Computed properties of CoAg5 (Cmmm)

CoAg5 was modelled from PdCu5 (Cmmm) by replacing Pd by Co, then replacing Cu by Ag.

How was it computed?
We optimised the atoms and lattice with plane-wave r2SCAN in our DFT code, keeping the symmetry. For comparison we relaxed it with PBEsol (our DFT code) and the machine-learned potential PET-OMat-S.

Computing times, on virtual CPUs of a shared AMD EPYC server
Method | k-points | One run
r2SCAN (our DFT code) | 11×11×11 | 1.8 min on 2 CPUs
PBEsol (our DFT code) | 11×11×11 | 66 s on 2 CPUs
r2SCAN+rVV10 (our DFT code) | 11×11×11 | 76 s on 2 CPUs
PET-OMat-S | n/a | under 1 s on 1 CPU
PBEsol+DMFT (w2dynamics) | 10×8×10 | not given
One run is the wall time to compute the 6-atom cell from scratch, at fixed geometry with those k-points, plus any analysis of its bands, orbitals and charges, which differs between methods. DMFT's k-points and times are for primitive cells, which can have fewer atoms, and one run covers its bands and all the iterations of its loop.

r2SCAN tends to overstate a metal's moments. Bulk CoAg5 was computed with parallel spins. At its relaxed geometry under PBEsol, the lower of two antiparallel starts ends about 50 meV per magnetic atom lower, so the moment, gap and stability given are not the ground state's.

Where are the atoms?
data_CoAg5
_symmetry_space_group_name_H-M 'Cmmm'
_symmetry_Int_Tables_number 65
_cell_length_a 3.932
_cell_length_b 12.298
_cell_length_c 4.099
_cell_angle_alpha 90
_cell_angle_beta 90
_cell_angle_gamma 90
loop_
_atom_site_label
_atom_site_fract_x
_atom_site_fract_y
_atom_site_fract_z
Ag1 0 0.5 0.5
Ag2 0 0.3384 0
Ag3 0 0.1651 0.5
Co1 0 0 0

What is known of its stability?
At 0 K, r2SCAN finds no imaginary vibration at the zone centre. In r2SCAN it is unstable against its elements.

What does the calculation predict?
Property | Method and value
Formation energy (eV/atom) | r2SCAN gives 0.180, PBEsol gives 0.246, PET-OMat-S gives 0.223
Spin moment per atom (μB) | r2SCAN gives 0.33, PBEsol gives 0.26
Volume per atom (Å³) | r2SCAN gives 16.52, PBEsol gives 15.75, PET-OMat-S gives 16.83
Bulk modulus (GPa) | PBEsol gives 126, PET-OMat-S gives 99

It has no band gap in r2SCAN. VdW-DF2 in the program VASP disagrees on the volume per atom, giving 18.93 Å³. Dynamical mean-field theory (PBEsol+DMFT in w2dynamics; U = 7.3 eV and J = 0.88 eV on Co d) describes the paramagnet at 600 K. Such results depend on U and J. The paramagnet is a bad metal, in which d electrons of Co scatter too strongly to form quasiparticles, so it has no mass enhancement. It has unscreened d moments of up to 1.9 μB.